Relaxed structures: GeP

In GeP, every Ge atom was replaced by Si or Pb. Each began in the structure of GeP, and the atoms and the lattice relaxed within its symmetry.

SiP (C2/m), relaxed in rVV10:
{"group": "C2/m", "cell": {"a": 15.736, "b": 3.568, "c": 9.315, "beta": 106.05}, "sites": [["P", "4i", 0.041, 0, 0.8255], ["P", "4i", 0.1518, 0.5, 0.5514], ["P", "4i", 0.1637, 0.5, 0.1747], ["Si", "4i", 0.0687, 0, 0.5929], ["Si", "4i", 0.1311, 0.5, 0.9195], ["Si", "4i", 0.2412, 0.5, 0.7917]]}

PbP (C2/m), unstable to distortion according to a learned potential, relaxed in rVV10:
{"group": "C2/m", "cell": {"a": 16.324, "b": 3.301, "c": 13.17, "beta": 109.37}, "sites": [["P", "4i", 0.0461, 0, 0.1806], ["P", "4i", 0.0487, 0.5, 0.8427], ["P", "4i", 0.2276, 0.5, 0.4404], ["Pb", "4i", 0.0543, 0, 0.4032], ["Pb", "4i", 0.1725, 0, 0.7009], ["Pb", "4i", 0.176, 0.5, 0.0516]]}

SiP (C2/m), held on the lattice of GeP, relaxed in rVV10:
{"group": "C2/m", "cell": {"a": 15.509, "b": 3.716, "c": 9.355, "beta": 101.21}, "sites": [["P", "4i", 0.0421, 0, 0.8373], ["P", "4i", 0.1542, 0.5, 0.557], ["P", "4i", 0.1645, 0.5, 0.1782], ["Si", "4i", 0.0682, 0, 0.5958], ["Si", "4i", 0.1291, 0.5, 0.9245], ["Si", "4i", 0.2415, 0.5, 0.7894]]}
